Relaxed structures: InGa3O6

Biaxial strain was applied to InGa3O6 in the (0001) plane. Positive strain is tensile. The atoms and the rest of the lattice relaxed, so that the only stress is the imposed one.

InGa3O6 (R3), -1.5% biaxial strain in the (0001) plane, relaxed in LDA (VASP):
{"group": "R3", "cell": {"a": 5.014, "c": 13.739}, "sites": [["Ga", "3a", 0, 0, 0.1437], ["Ga", "3a", 0, 0, 0.3534], ["Ga", "3a", 0, 0, 0.6494], ["In", "3a", 0, 0, 0.8625], ["O", "9b", 0.0064, 0.6913, 0.7461], ["O", "9b", 0.0275, 0.3947, 0.9175]]}

InGa3O6 (R3), +1.5% biaxial strain in the (0001) plane, relaxed in LDA (VASP):
{"group": "R3", "cell": {"a": 5.167, "c": 13.387}, "sites": [["Ga", "3a", 0, 0, 0.3534], ["Ga", "3a", 0, 0, 0.6447], ["Ga", "3a", 0, 0, 0.858], ["In", "3a", 0, 0, 0.1353], ["O", "9b", 0.0253, 0.6735, 0.9204], ["O", "9b", 0.0604, 0.3626, 0.4158]]}

InGa3O6 (R3), +3% biaxial strain in the (0001) plane, relaxed in LDA (VASP):
{"group": "R3", "cell": {"a": 5.243, "c": 13.225}, "sites": [["Ga", "3a", 0, 0, 0.1413], ["Ga", "3a", 0, 0, 0.356], ["Ga", "3a", 0, 0, 0.6452], ["In", "3a", 0, 0, 0.8656], ["O", "9b", 0.0071, 0.6921, 0.7463], ["O", "9b", 0.0298, 0.3035, 0.2509]]}

InGa3O6 (R3), +3% biaxial strain in the (0001) plane, other dimensions held, relaxed in LDA (VASP):
{"group": "R3", "cell": {"a": 5.243, "c": 13.561}, "sites": [["Ga", "3a", 0, 0, 0.1416], ["Ga", "3a", 0, 0, 0.3545], ["Ga", "3a", 0, 0, 0.6459], ["In", "3a", 0, 0, 0.8635], ["O", "9b", 0.0065, 0.6917, 0.7466], ["O", "9b", 0.0293, 0.3036, 0.2516]]}
